Orthorhombic CaCoGa4 from first principles

The starting structure is a calculated one, made by putting other elements into a structure from the Materials Project or the Crystallography Open Database and relaxing it with the learned potential PET-OMat.

How was it computed?
The geometry is from r2SCAN (our DFT code, 500 eV cutoff) under symmetry constraints. Single-point runs followed with the hybrid HSE06 (our DFT code). Values from PBEsol (our DFT code) follow a separate relaxation.

Computing times, on virtual CPUs of a shared AMD EPYC server
Method | k-points | One run
r2SCAN (our DFT code) | 4×8×4 | 96 s on 1 CPU
r2SCAN (VASP) | 4×8×4 | not given
PBEsol (our DFT code) | 4×8×4 | 46 s on 1 CPU
r2SCAN (our DFT code, second run) | 4×8×4 | 45 s on 1 CPU
HSE06 (our DFT code) | 4×8×4 | 2 min on 6 CPUs
One run is the wall time to compute the 12-atom cell from scratch, at fixed geometry with those k-points, plus any analysis of its bands, orbitals and charges, which differs between methods.

The properties listed below are for a state with no moment on Co. HSE06 tends to make a metal's bands too wide and its moments too large, so a GGA is often nearer to measurement. The density of states is a broadened average over interpolated bands, and can be 20% or more from the value at the Fermi level itself.

Where are the atoms?
The crystal is orthorhombic (Pmma). Its primitive cell in POSCAR format:
CaCoGa4
1.0
7.6481 0 0
0 3.9177 0
0 0 6.7934
Ca Co Ga
2 2 8
Direct
0.25 0 0.3867
0.75 0 0.6133
0.25 0 0.8175
0.75 0 0.1825
0 0 0
0.5 0 0
0.25 0.5 0.053
0.75 0.5 0.947
0.0697 0.5 0.6958
0.9303 0.5 0.3042
0.4303 0.5 0.6958
0.5697 0.5 0.3042

What does the calculation predict?
Formation energy (eV/atom): r2SCAN gives −0.389, PBEsol gives −0.443
Volume per atom (Å³): r2SCAN gives 16.96, PBEsol gives 16.67
Bulk modulus (GPa): PBEsol gives 81
Density of states within 0.4 eV of E_F (states/eV per atom): r2SCAN gives 0.30, HSE06 gives 0.23, PBEsol gives 0.32
Shear modulus (GPa): PBEsol gives 50
Debye temperature from elasticity (K): PBEsol gives 367

It has no band gap in r2SCAN, and the states at the Fermi level are mainly Ga p and Co d. It has none in HSE06 either. The machine-learned potential SevenNet-l3i5 disagrees on the shear modulus, giving 22 GPa.

What is known of its stability?
At 0 K, PBEsol finds no imaginary vibration at the zone centre.